Relaxed structures: TaSSe

One point defect at a time was put into TaSSe: S vacancy; Ta vacancy; H interstitial. The perfect cell has 24 atoms. Its lattice was held, and the atoms relaxed.

TaSSe (P63mc), relaxed in PBE+D3(BJ) (GPAW):
{"group": "P6_3mc", "cell": {"a": 3.362, "c": 12.049}, "sites": [["S", "2b", "1/3", "2/3", 0.8819], ["Se", "2b", "1/3", "2/3", 0.6123], ["Ta", "2a", 0, 0, 0.2558]]}

A neutral S vacancy in TaSSe (P63mc), 24-atom cell, relaxed in PBE+D3(BJ) (GPAW):
{"group": "P3m1", "cell": {"a": 6.723, "c": 12.049}, "sites": [["S", "1c", "2/3", "1/3", 0.6219], ["S", "3d", 0.0054, 0.5027, 0.1172], ["S", "3d", 0.1687, 0.3374, 0.6163], ["Se", "1a", 0, 0, 0.3543], ["Se", "1c", "2/3", "1/3", 0.8823], ["Se", "3d", 0.0009, 0.5005, 0.396], ["Se", "3d", 0.1662, 0.3325, 0.8882], ["Ta", "1b", "1/3", "2/3", 0.2493], ["Ta", "1b", "1/3", "2/3", 0.7454], ["Ta", "3d", 0.3227, 0.1613, 0.7433], ["Ta", "3d", 0.3728, 0.1864, 0.2485]]}

A neutral Ta vacancy in TaSSe (P63mc), 24-atom cell, relaxed in PBE+D3(BJ) (GPAW):
{"group": "P3m1", "cell": {"a": 6.723, "c": 12.049}, "sites": [["S", "1b", "1/3", "2/3", 0.6181], ["S", "1c", "2/3", "1/3", 0.1163], ["S", "3d", 0.164, 0.328, 0.1203], ["S", "3d", 0.3365, 0.1683, 0.6207], ["Se", "1b", "1/3", "2/3", 0.8938], ["Se", "1c", "2/3", "1/3", 0.3771], ["Se", "3d", 0.1744, 0.3489, 0.3895], ["Se", "3d", 0.3332, 0.1666, 0.8879], ["Ta", "1a", 0, 0, 0.7447], ["Ta", "3d", 0.0085, 0.5042, 0.7462], ["Ta", "3d", 0.0152, 0.5076, 0.2372]]}

A neutral H interstitial in TaSSe (P63mc), 24-atom cell, relaxed in PBE+D3(BJ) (GPAW):
25
Lattice="6.7232 0 0 -3.3616 5.8225 0 0 0 12.0489" pbc="T T T"
S 0.063 1.979 1.439
S 3.409 1.968 1.404
S -1.616 4.888 1.439
S 1.724 4.877 1.417
Ta 0.034 0.019 2.938
Ta 3.439 0.057 2.946
Ta -1.653 2.927 2.934
Ta 1.769 2.95 2.946
Se 0.056 1.978 4.65
Se 3.424 1.977 4.684
Se -1.621 4.882 4.65
Se 1.734 4.883 4.682
H 0.535 0.309 7.127
S 1.82 1.051 7.381
S 5.066 0.983 7.492
S 0.04 3.905 7.499
S 3.384 3.896 7.492
Ta 0.075 0.043 9.017
Ta 3.356 0.031 9.006
Ta -1.658 2.925 8.992
Ta 1.705 2.89 9.006
Se 5.075 0.984 10.715
Se 0.03 3.899 10.707
Se 3.39 3.903 10.715
Se 1.716 0.991 10.755
